Relaxed structures: AuIrSe2

In AuIrSe2, every Ir atom was replaced by Rh or Sb. Each began in the structure of AuIrSe2, and the atoms and the lattice relaxed within its symmetry.

AuIrSe2 (R-3m), relaxed in N12 (VASP):
{"group": "R-3m", "cell": {"a": 3.748, "c": 21.665}, "sites": [["Au", "3a", 0, 0, 0], ["Ir", "3b", 0, 0, 0.5], ["Se", "6c", 0, 0, 0.1117]]}

AuIrSe2 (R-3m), relaxed in LC-ωPBE (VASP):
{"group": "R-3m", "cell": {"a": 3.667, "c": 21.838}, "sites": [["Au", "3a", 0, 0, 0], ["Ir", "3b", 0, 0, 0.5], ["Se", "6c", 0, 0, 0.1101]]}

AuIrSe2 (R-3m), relaxed in vdW-DF-C09 (SIESTA):
{"group": "R-3m", "cell": {"a": 3.702, "c": 22.526}, "sites": [["Au", "3a", 0, 0, 0], ["Ir", "3b", 0, 0, 0.5], ["Se", "6c", 0, 0, 0.1096]]}

AuRhSe2 (R-3m), relaxed in N12 (VASP):
{"group": "R-3m", "cell": {"a": 3.722, "c": 21.72}, "sites": [["Au", "3a", 0, 0, 0], ["Rh", "3b", 0, 0, 0.5], ["Se", "6c", 0, 0, 0.1112]]}

AuRhSe2 (R-3m), relaxed in vdW-DF-C09 (SIESTA):
{"group": "R-3m", "cell": {"a": 3.674, "c": 22.55}, "sites": [["Au", "3a", 0, 0, 0], ["Rh", "3b", 0, 0, 0.5], ["Se", "6c", 0, 0, 0.1093]]}

AuSbSe2 (R-3m), unstable to distortion according to a learned potential, relaxed in N12 (VASP):
{"group": "R-3m", "cell": {"a": 4.264, "c": 23.082}, "sites": [["Au", "3a", 0, 0, 0], ["Sb", "3b", 0, 0, 0.5], ["Se", "6c", 0, 0, 0.1033]]}

AuSbSe2 (R-3m), unstable to distortion according to a learned potential, relaxed in LC-ωPBE (VASP):
{"group": "R-3m", "cell": {"a": 4.063, "c": 23.546}, "sites": [["Au", "3a", 0, 0, 0], ["Sb", "3b", 0, 0, 0.5], ["Se", "6c", 0, 0, 0.1014]]}

AuSbSe2 (R-3m), unstable to distortion according to a learned potential, relaxed in vdW-DF-C09 (SIESTA):
{"group": "R-3m", "cell": {"a": 4.176, "c": 24.117}, "sites": [["Au", "3a", 0, 0, 0], ["Sb", "3b", 0, 0, 0.5], ["Se", "6c", 0, 0, 0.1011]]}

AuSbSe2 (R-3m), held on the lattice of AuIrSe2, relaxed in N12 (VASP):
{"group": "R-3m", "cell": {"a": 3.748, "c": 21.664}, "sites": [["Au", "3a", 0, 0, 0], ["Sb", "3b", 0, 0, 0.5], ["Se", "6c", 0, 0, 0.1021]]}

AuSbSe2 (R-3m), held on the lattice of AuIrSe2, relaxed in vdW-DF-C09 (SIESTA):
{"group": "R-3m", "cell": {"a": 3.701, "c": 22.529}, "sites": [["Au", "3a", 0, 0, 0], ["Sb", "3b", 0, 0, 0.5], ["Se", "6c", 0, 0, 0.0996]]}
